Crystal record: SnMnBO4 (Pnma)

The starting structure is that of PbFeBO4 (Pnma), with Fe replaced by Mn, and Pb replaced by Sn.

Method
VASP relaxed the atoms and the lattice in PBE+U, with PBE PAW potentials (B, O, Mn_pv, Sn_d), a 520 eV cutoff, Gaussian smearing of 0.05 eV, U = 3.9 eV on Mn d and 3×4×3 k-points along the computed cell's own vectors. r2SCAN was run once at that geometry, with no U, from the same starting spins. The spins are collinear and spin–orbit coupling is left out, so no moment has an orbital part. An atom's moment is the part within a sphere round it, so the atoms' moments needn't add up to the cell's. In a test, such moments on V to Ni lay typically 0.2 to 0.4 μB from measured ordered moments. In a test, a search of spin orders like the one below ended with antiparallel spins for three in four known antiferromagnets, and with parallel ones for seven in eight ferromagnets.

Computing times, on virtual CPUs of a shared server
Method | k-points | Work | Runs | Total CPU time
PBE+U (VASP) | 3×4×3 | 1 cell of 28 atoms, relaxed | 10 | 3.5 h
r2SCAN (VASP) | 3×4×3 | 1 cell of 28 atoms, fixed geometry | 1 | 57 min
A total includes any relaxation, mostly from another method's geometry, and further runs for band edges, spin states, other properties or references, whose cells and meshes can differ.

The PBE+U formation energy is against the pure elements, each relaxed by the same method but with no U on Mn. It includes the fitted corrections of Wang et al. (2021) that the Materials Project uses: −0.687 eV for each O and −1.668 eV for each Mn. In a test on known compounds, such values lay typically 0.05 eV per atom from measured enthalpies, and over 0.18 in one case of ten. It doesn't show whether the crystal is stable against other compounds.

Structure
The crystal is orthorhombic, Pnma (No. 62), with a = 7.517 Å, b = 5.880 Å, c = 8.350 Å. These and the sites are of the conventional cell, and the computed one has 28 atoms.

Element | Site | Position | Spin moment in PBE+U (μB) | Spin moment in r2SCAN (μB)
B | 4c | 0.2746, 1/4, 0.2256 | 0.01 | 0.01
O | 8d | 0.3300, 0.0458, 0.2931 | 0.02 | 0.03
O | 4c | 0.1668, 1/4, 0.0906 | 0.00 | 0.03
O | 4c | 0.0956, 3/4, 0.1189 | −0.07 | −0.03
Mn | 4a | 0, 0, 0 | 3.90 | 3.77
Sn | 4c | 0.1004, 1/4, 0.6442 | 0.01 | 0.02

Results
Property | Method and value
Net spin moment of the 28-atom cell | PBE+U gives 16.00 μB, r2SCAN gives 16.00 μB
Formation energy | PBE+U gives −2.223 eV/atom
Volume | PBE+U gives 13.18 Å³ per atom

In PBE+U the state given has parallel spins, and a gap at the computed k-points. Its spins started with sizes of 5 μB on Mn. The crystal was first relaxed from a start with parallel spins, and two other patterns of signs were then tried at that geometry. The first state is the one given. The nearest other had antiparallel spins that cancel, and lay 2 meV per atom of Mn above it. So small a difference leaves the true order open. The relaxation kept the symmetry of the atoms and their starting spins. Any distortions of under 0.02 Å were then averaged out.